Computed properties of Pt6TiSi2 (P-62m)

Pt6TiSi2 was derived from Pt6GeSi2 (P-62m; itself made from Pt2Si by substitution) by replacing Ge by Ti.

Method
The geometry is from PBEsol (VASP, 500 eV cutoff) under symmetry constraints. Values from the machine-learned potential PET-OMAD-S follow a separate relaxation.

Computing times, on virtual CPUs of a shared server
Method | k-points | One run
PBEsol (VASP) | 5×5×9 | 1.8 min on 1 CPU
PET-OMAD-S | n/a | under 1 s on 1 CPU
One run is the wall time to compute the 9-atom cell from scratch, at fixed geometry with those k-points, plus any analysis of its bands, orbitals and charges, which differs between methods.

A machine-learned potential finds that this structure, once disturbed, distorts and gains at least 25 meV per atom. The density of states is a broadened average over interpolated bands, and can be 20% or more from the value at the Fermi level itself.

Properties
Property | PBEsol | PET-OMAD-S
Formation energy (eV/atom) | −0.624 | −0.644
Volume per atom (Å³) | 14.79 | 14.71
Bulk modulus (GPa) | n/a | 216
Density of states at E_F (states/eV per atom) | 0.26 | n/a

It has no band gap in PBEsol.

Stability
At 0 K, PET-OMAD-S finds no imaginary vibration in a supercell of 18 atoms.

Structure
data_Pt6TiSi2
_symmetry_space_group_name_H-M 'P-62m'
_symmetry_Int_Tables_number 189
_cell_length_a 6.838
_cell_length_b 6.838
_cell_length_c 3.288
_cell_angle_alpha 90
_cell_angle_beta 90
_cell_angle_gamma 120
loop_
_atom_site_label
_atom_site_fract_x
_atom_site_fract_y
_atom_site_fract_z
Si1 0.3333 0.6667 0
Ti1 0 0 0.5
Pt1 0 0.632 0.5
Pt2 0 0.298 0